Relaxed structures: Li2SnF6

In Li2SnF6, a fraction x of the Sn atoms was replaced by Si. Every composition used one cell of 27 atoms with 3 of these sites, and the atoms and the lattice relaxed.

Li2SnF6 (P321), relaxed in HSE06:
{"group": "P321", "cell": {"a": 8.786, "c": 4.717}, "sites": [["F", "6g", 0.1014, 0.215, 0.7314], ["F", "6g", 0.1182, 0.5714, 0.7581], ["F", "6g", 0.2214, 0.4503, 0.2193], ["Li", "3e", 0, 0.7053, 0], ["Li", "3f", 0, 0.3701, 0.5], ["Sn", "1b", 0, 0, 0.5], ["Sn", "2d", "1/3", "2/3", 0.9897]]}

Li2SnF6 (P321), relaxed in r2SCAN+D3(BJ):
{"group": "P321", "cell": {"a": 8.667, "c": 4.597}, "sites": [["F", "6g", 0.1016, 0.2186, 0.7364], ["F", "6g", 0.1149, 0.5718, 0.7591], ["F", "6g", 0.2191, 0.4471, 0.2319], ["Li", "3e", 0, 0.7001, 0], ["Li", "3f", 0, 0.365, 0.5], ["Sn", "1b", 0, 0, 0.5], ["Sn", "2d", "1/3", "2/3", 0.9961]]}

Li6Sn2SiF18 (P3), relaxed in PBEsol:
{"group": "P3", "cell": {"a": 8.604, "c": 4.642}, "sites": [["F", "3d", 0.0886, 0.1884, 0.7931], ["F", "3d", 0.1143, 0.5495, 0.7476], ["F", "3d", 0.1878, 0.1044, 0.2118], ["F", "3d", 0.214, 0.4428, 0.2796], ["F", "3d", 0.4443, 0.2367, 0.752], ["F", "3d", 0.5548, 0.1136, 0.2247], ["Li", "3d", 0.0332, 0.6775, 0.0011], ["Li", "3d", 0.3167, 0.0316, 0.4918], ["Si", "1a", 0, 0, 0.0014], ["Sn", "1b", "1/3", "2/3", 0.5091], ["Sn", "1c", "2/3", "1/3", 0.9845]]}

Li6Sn2SiF18 (P3), relaxed in r2SCAN:
{"group": "P3", "cell": {"a": 8.554, "c": 4.59}, "sites": [["F", "3d", 0.0885, 0.1887, 0.7897], ["F", "3d", 0.114, 0.5492, 0.7489], ["F", "3d", 0.1881, 0.1043, 0.2113], ["F", "3d", 0.2146, 0.4423, 0.2775], ["F", "3d", 0.4439, 0.2367, 0.7532], ["F", "3d", 0.5534, 0.1132, 0.2292], ["Li", "3d", 0.0321, 0.6775, 0.0002], ["Li", "3d", 0.3169, 0.0309, 0.4916], ["Si", "1a", 0, 0, 0.9995], ["Sn", "1b", "1/3", "2/3", 0.5083], ["Sn", "1c", "2/3", "1/3", 0.9873]]}

Li6Sn2SiF18 (P3), relaxed in r2SCAN+D3(BJ):
{"group": "P3", "cell": {"a": 8.509, "c": 4.55}, "sites": [["F", "3d", 0.089, 0.1894, 0.7869], ["F", "3d", 0.1131, 0.5474, 0.75], ["F", "3d", 0.1889, 0.1046, 0.2118], ["F", "3d", 0.2144, 0.4413, 0.2758], ["F", "3d", 0.443, 0.2368, 0.7529], ["F", "3d", 0.5526, 0.1122, 0.2324], ["Li", "3d", 0.0312, 0.6772, 0.9992], ["Li", "3d", 0.3166, 0.0299, 0.4927], ["Si", "1a", 0, 0, 0.9986], ["Sn", "1b", "1/3", "2/3", 0.5076], ["Sn", "1c", "2/3", "1/3", 0.9888]]}

Li6SnSi2F18 (P3), relaxed in PBEsol:
{"group": "P3", "cell": {"a": 8.406, "c": 4.612}, "sites": [["F", "3d", 0.0895, 0.1916, 0.724], ["F", "3d", 0.1087, 0.5745, 0.7394], ["F", "3d", 0.1929, 0.0945, 0.304], ["F", "3d", 0.2114, 0.4402, 0.2136], ["F", "3d", 0.4736, 0.2275, 0.8017], ["F", "3d", 0.5567, 0.4148, 0.2219], ["Li", "3d", 0.2924, 0.2819, 0.0023], ["Li", "3d", 0.373, 0.0156, 0.493], ["Si", "1a", 0, 0, 0.5136], ["Si", "1c", "2/3", "1/3", 0.0102], ["Sn", "1b", "1/3", "2/3", 0.9768]]}

Li6SnSi2F18 (P3), relaxed in r2SCAN:
{"group": "P3", "cell": {"a": 8.356, "c": 4.558}, "sites": [["F", "3d", 0.0893, 0.1918, 0.7253], ["F", "3d", 0.1083, 0.5746, 0.7403], ["F", "3d", 0.1932, 0.0953, 0.3024], ["F", "3d", 0.2102, 0.4398, 0.2176], ["F", "3d", 0.4733, 0.2271, 0.7981], ["F", "3d", 0.5566, 0.415, 0.2212], ["Li", "3d", 0.2936, 0.2833, 0.0017], ["Li", "3d", 0.3721, 0.0158, 0.4933], ["Si", "1a", 0, 0, 0.5132], ["Si", "1c", "2/3", "1/3", 0.0081], ["Sn", "1b", "1/3", "2/3", 0.9794]]}

Li6SnSi2F18 (P3), relaxed in r2SCAN+D3(BJ):
{"group": "P3", "cell": {"a": 8.311, "c": 4.518}, "sites": [["F", "3d", 0.0889, 0.1927, 0.7267], ["F", "3d", 0.1074, 0.5749, 0.7398], ["F", "3d", 0.1941, 0.0961, 0.3009], ["F", "3d", 0.2094, 0.4389, 0.2204], ["F", "3d", 0.4725, 0.2265, 0.7954], ["F", "3d", 0.5558, 0.415, 0.2216], ["Li", "3d", 0.2946, 0.2844, 0.0009], ["Li", "3d", 0.3712, 0.0161, 0.4939], ["Si", "1a", 0, 0, 0.513], ["Si", "1c", "2/3", "1/3", 0.0071], ["Sn", "1b", "1/3", "2/3", 0.9806]]}

Li2SiF6 (P321), relaxed in HSE06:
{"group": "P321", "cell": {"a": 8.226, "c": 4.572}, "sites": [["F", "6g", 0.0938, 0.1951, 0.7099], ["F", "6g", 0.1388, 0.582, 0.772], ["F", "6g", 0.2279, 0.4715, 0.1939], ["Li", "3e", 0, 0.7052, 0], ["Li", "3f", 0, 0.3703, 0.5], ["Si", "1b", 0, 0, 0.5], ["Si", "2d", "1/3", "2/3", 0.9832]]}

Li2SiF6 (P321), relaxed in r2SCAN+D3(BJ):
{"group": "P321", "cell": {"a": 8.123, "c": 4.468}, "sites": [["F", "6g", 0.0945, 0.1978, 0.7145], ["F", "6g", 0.1364, 0.5822, 0.7732], ["F", "6g", 0.2255, 0.4689, 0.2052], ["Li", "3e", 0, 0.702, 0], ["Li", "3f", 0, 0.3674, 0.5], ["Si", "1b", 0, 0, 0.5], ["Si", "2d", "1/3", "2/3", 0.9894]]}
